Computed properties of InGaBiCl (P63mc)

The starting structure is that of GaSe (P6_3/mmc), with Se replaced by equal parts of Bi and Cl and half of the Ga replaced by In in one ordered arrangement.

How was it computed?
The geometry is from PBE+D3(BJ) (GPAW, 600 eV cutoff) under symmetry constraints.

Computing times, on virtual CPUs of a shared server
Method | k-points | One run
PBE+D3(BJ) (GPAW) | 9×9×3 | 3.2 min on 2 CPUs
r2SCAN+D3(BJ) (VASP) | 9×9×3 | not given
HSE06@PBE (GPAW) | 5×5×2 | 3.4 min on 4 CPUs
One run is the wall time to compute the 8-atom cell from scratch, at fixed geometry with those k-points, plus any analysis of its bands, orbitals and charges, which differs between methods.

A machine-learned potential finds that this structure, once disturbed, distorts and gains at least 53 meV per atom. Spin-orbit coupling is left out of the properties listed below, though the crystal holds Bi.

Where are the atoms?
The crystal is hexagonal, P63mc (No. 186), with a = 4.765 Å, c = 12.861 Å. Its sites are Cl 2b (2/3, 1/3, 0.3762); Ga 2b (1/3, 2/3, 0.3727); In 2b (1/3, 2/3, 0.1624); Bi 2b (2/3, 1/3, 0.0887).

What does the calculation predict?
Property | PBE+D3(BJ)
Band gap (eV) | 0.12
Formation energy (eV/atom) | −0.306
Volume per atom (Å³) | 31.61

The PBE+D3(BJ) gap is so narrow that the bands may be crossed or inverted.